Relaxed structures: Hf3Zr2SSe9

One point defect at a time was put into Hf3Zr2SSe9: Se vacancy (site 7 of 9); Zr vacancy (site 2 of 2). The perfect cell has 45 atoms. Its lattice was held, and the atoms relaxed.

A neutral Se vacancy (site 7 of 9) in Hf3Zr2SSe9 (P3m1), 45-atom cell, spin-polarized, relaxed in r2SCAN+D3(BJ):
{"group": "P31m", "cell": {"a": 6.501, "c": 30.798}, "sites": [["Hf", "3c", 0, 0.3333, 0.9961], ["Hf", "3c", 0, 0.3337, 0.601], ["Hf", "3c", 0, 0.386, 0.4025], ["S", "1a", 0, 0, 0.9522], ["S", "2b", "1/3", "2/3", 0.9522], ["Se", "1a", 0, 0, 0.1472], ["Se", "1a", 0, 0, 0.5505], ["Se", "1a", 0, 0, 0.7508], ["Se", "2b", "1/3", "2/3", 0.1471], ["Se", "2b", "1/3", "2/3", 0.3474], ["Se", "2b", "1/3", "2/3", 0.55], ["Se", "2b", "1/3", "2/3", 0.7508], ["Se", "3c", 0, 0.6667, 0.8536], ["Se", "3c", 0, 0.6667, 0.0474], ["Se", "3c", 0, 0.6667, 0.6513], ["Se", "3c", 0, 0.6672, 0.2501], ["Se", "3c", 0, 0.6994, 0.4495], ["Zr", "3c", 0, 0.3333, 0.8023], ["Zr", "3c", 0, 0.3335, 0.1983]]}

A neutral Se vacancy (site 7 of 9) in Hf3Zr2SSe9 (P3m1), 45-atom cell, spin-polarized, relaxed in rVV10:
{"group": "P31m", "cell": {"a": 6.567, "c": 30.78}, "sites": [["Hf", "3c", 0, 0.3333, 0.9958], ["Hf", "3c", 0, 0.3339, 0.6011], ["Hf", "3c", 0, 0.3857, 0.4023], ["S", "1a", 0, 0, 0.9514], ["S", "2b", "1/3", "2/3", 0.9514], ["Se", "1a", 0, 0, 0.1461], ["Se", "1a", 0, 0, 0.5496], ["Se", "1a", 0, 0, 0.7499], ["Se", "2b", "1/3", "2/3", 0.146], ["Se", "2b", "1/3", "2/3", 0.3461], ["Se", "2b", "1/3", "2/3", 0.549], ["Se", "2b", "1/3", "2/3", 0.7499], ["Se", "3c", 0, 0.6667, 0.8546], ["Se", "3c", 0, 0.6667, 0.0484], ["Se", "3c", 0, 0.6667, 0.6525], ["Se", "3c", 0, 0.6674, 0.251], ["Se", "3c", 0, 0.6986, 0.4505], ["Zr", "3c", 0, 0.3333, 0.8023], ["Zr", "3c", 0, 0.3336, 0.1982]]}

A neutral Se vacancy (site 7 of 9) in Hf3Zr2SSe9 (P3m1), 45-atom cell, spin-polarized, relaxed in r2SCAN+D3(BJ)-ATM:
{"group": "P31m", "cell": {"a": 6.509, "c": 31.012}, "sites": [["Hf", "3c", 0, 0.6136, 0.5974], ["Hf", "3c", 0, 0.6663, 0.399], ["Hf", "3c", 0, 0.6667, 0.0038], ["S", "1a", 0, 0, 0.0475], ["S", "2b", "1/3", "2/3", 0.0475], ["Se", "1a", 0, 0, 0.2489], ["Se", "1a", 0, 0, 0.4492], ["Se", "1a", 0, 0, 0.8524], ["Se", "2b", "1/3", "2/3", 0.2489], ["Se", "2b", "1/3", "2/3", 0.4496], ["Se", "2b", "1/3", "2/3", 0.6521], ["Se", "2b", "1/3", "2/3", 0.8525], ["Se", "3c", 0, 0.3004, 0.5508], ["Se", "3c", 0, 0.3329, 0.7503], ["Se", "3c", 0, 0.3333, 0.3491], ["Se", "3c", 0, 0.3333, 0.1469], ["Se", "3c", 0, 0.3333, 0.9529], ["Zr", "3c", 0, 0.6665, 0.8017], ["Zr", "3c", 0, 0.6667, 0.1978]]}

A neutral Zr vacancy (site 2 of 2) in Hf3Zr2SSe9 (P3m1), 45-atom cell, spin-polarized, relaxed in r2SCAN+D3(BJ):
{"group": "P31m", "cell": {"a": 6.501, "c": 30.798}, "sites": [["Hf", "1a", 0, 0, 0.3962], ["Hf", "1a", 0, 0, 0.5999], ["Hf", "1a", 0, 0, 0.9996], ["Hf", "2b", "1/3", "2/3", 0.3965], ["Hf", "2b", "1/3", "2/3", 0.6], ["Hf", "2b", "1/3", "2/3", 0.9992], ["S", "3c", 0, 0.6673, 0.9552], ["Se", "3c", 0, 0.3192, 0.2466], ["Se", "3c", 0, 0.3328, 0.447], ["Se", "3c", 0, 0.3333, 0.6506], ["Se", "3c", 0, 0.3333, 0.8549], ["Se", "3c", 0, 0.3342, 0.0507], ["Se", "3c", 0, 0.6659, 0.3458], ["Se", "3c", 0, 0.6667, 0.5493], ["Se", "3c", 0, 0.6667, 0.752], ["Se", "3c", 0, 0.6813, 0.1504], ["Zr", "1a", 0, 0, 0.8035], ["Zr", "2b", "1/3", "2/3", 0.1984], ["Zr", "2b", "1/3", "2/3", 0.8035]]}

A neutral Zr vacancy (site 2 of 2) in Hf3Zr2SSe9 (P3m1), 45-atom cell, spin-polarized, relaxed in rVV10:
{"group": "P31m", "cell": {"a": 6.567, "c": 30.78}, "sites": [["Hf", "1a", 0, 0, 0.3961], ["Hf", "1a", 0, 0, 0.5997], ["Hf", "1a", 0, 0, 0.9996], ["Hf", "2b", "1/3", "2/3", 0.3963], ["Hf", "2b", "1/3", "2/3", 0.5997], ["Hf", "2b", "1/3", "2/3", 0.9993], ["S", "3c", 0, 0.6671, 0.9548], ["Se", "3c", 0, 0.3231, 0.2477], ["Se", "3c", 0, 0.3329, 0.448], ["Se", "3c", 0, 0.3333, 0.6514], ["Se", "3c", 0, 0.3333, 0.856], ["Se", "3c", 0, 0.334, 0.052], ["Se", "3c", 0, 0.666, 0.3446], ["Se", "3c", 0, 0.6667, 0.548], ["Se", "3c", 0, 0.6667, 0.7512], ["Se", "3c", 0, 0.6774, 0.1492], ["Zr", "1a", 0, 0, 0.8036], ["Zr", "2b", "1/3", "2/3", 0.1983], ["Zr", "2b", "1/3", "2/3", 0.8036]]}

A neutral Zr vacancy (site 2 of 2) in Hf3Zr2SSe9 (P3m1), 45-atom cell, spin-polarized, relaxed in r2SCAN+D3(BJ)-ATM (doubtful):
{"group": "P31m", "cell": {"a": 6.509, "c": 31.012}, "sites": [["Hf", "1a", 0, 0, 0.0004], ["Hf", "1a", 0, 0, 0.4], ["Hf", "1a", 0, 0, 0.6038], ["Hf", "2b", "1/3", "2/3", 0.0008], ["Hf", "2b", "1/3", "2/3", 0.4], ["Hf", "2b", "1/3", "2/3", 0.6035], ["S", "3c", 0, 0.3328, 0.0444], ["Se", "3c", 0, 0.3192, 0.8494], ["Se", "3c", 0, 0.3333, 0.2476], ["Se", "3c", 0, 0.3333, 0.4502], ["Se", "3c", 0, 0.3341, 0.6538], ["Se", "3c", 0, 0.6658, 0.9497], ["Se", "3c", 0, 0.6667, 0.1455], ["Se", "3c", 0, 0.6667, 0.3498], ["Se", "3c", 0, 0.6672, 0.5534], ["Se", "3c", 0, 0.6802, 0.7537], ["Zr", "1a", 0, 0, 0.1965], ["Zr", "2b", "1/3", "2/3", 0.1965], ["Zr", "2b", "1/3", "2/3", 0.8016]]}
